Relaxed structures: CoPd5

Biaxial strain was applied to CoPd5 in the (0001) plane. Positive strain is tensile. The atoms and the rest of the lattice relaxed, so that the only stress is the imposed one.

CoPd5 (P-6m2), spin-polarized, relaxed in PBEsol (VASP) (doubtful):
{"group": "P-6m2", "cell": {"a": 2.713, "c": 13.2}, "sites": [["Co", "1a", 0, 0, 0], ["Pd", "1d", "1/3", "2/3", 0.5], ["Pd", "2g", 0, 0, 0.3268], ["Pd", "2h", "1/3", "2/3", 0.1528]]}

CoPd5 (P-6m2), spin-polarized, relaxed in r2SCAN+rVV10 (VASP):
{"group": "P-6m2", "cell": {"a": 2.725, "c": 13.334}, "sites": [["Co", "1a", 0, 0, 0], ["Pd", "1d", "1/3", "2/3", 0.5], ["Pd", "2g", 0, 0, 0.327], ["Pd", "2h", "1/3", "2/3", 0.153]]}

CoPd5 (P-6m2), -0.8% biaxial strain in the (0001) plane, spin-polarized, relaxed in PBEsol (VASP) (doubtful):
{"group": "P-6m2", "cell": {"a": 2.691, "c": 13.292}, "sites": [["Co", "1a", 0, 0, 0], ["Pd", "1d", "1/3", "2/3", 0.5], ["Pd", "2g", 0, 0, 0.3267], ["Pd", "2h", "1/3", "2/3", 0.1528]]}

CoPd5 (P-6m2), -0.8% biaxial strain in the (0001) plane, spin-polarized, relaxed in r2SCAN+rVV10 (VASP):
{"group": "P-6m2", "cell": {"a": 2.704, "c": 13.424}, "sites": [["Co", "1a", 0, 0, 0], ["Pd", "1d", "1/3", "2/3", 0.5], ["Pd", "2g", 0, 0, 0.327], ["Pd", "2h", "1/3", "2/3", 0.1531]]}

CoPd5 (P-6m2), +0.8% biaxial strain in the (0001) plane, spin-polarized, relaxed in PBEsol (VASP) (doubtful):
{"group": "P-6m2", "cell": {"a": 2.735, "c": 13.109}, "sites": [["Co", "1a", 0, 0, 0], ["Pd", "1d", "1/3", "2/3", 0.5], ["Pd", "2g", 0, 0, 0.3269], ["Pd", "2h", "1/3", "2/3", 0.1528]]}

CoPd5 (P-6m2), +0.8% biaxial strain in the (0001) plane, spin-polarized, relaxed in r2SCAN+rVV10 (VASP):
{"group": "P-6m2", "cell": {"a": 2.747, "c": 13.243}, "sites": [["Co", "1a", 0, 0, 0], ["Pd", "1d", "1/3", "2/3", 0.5], ["Pd", "2g", 0, 0, 0.327], ["Pd", "2h", "1/3", "2/3", 0.1529]]}

CoPd5 (P-6m2), +1.6% biaxial strain in the (0001) plane, spin-polarized, relaxed in PBEsol (VASP) (doubtful):
{"group": "P-6m2", "cell": {"a": 2.756, "c": 13.019}, "sites": [["Co", "1a", 0, 0, 0], ["Pd", "1d", "1/3", "2/3", 0.5], ["Pd", "2g", 0, 0, 0.327], ["Pd", "2h", "1/3", "2/3", 0.1528]]}

CoPd5 (P-6m2), +1.6% biaxial strain in the (0001) plane, other dimensions held, spin-polarized, relaxed in PBEsol (VASP) (doubtful):
{"group": "P-6m2", "cell": {"a": 2.756, "c": 13.2}, "sites": [["Co", "1a", 0, 0, 0], ["Pd", "1d", "1/3", "2/3", 0.5], ["Pd", "2g", 0, 0, 0.3268], ["Pd", "2h", "1/3", "2/3", 0.1526]]}
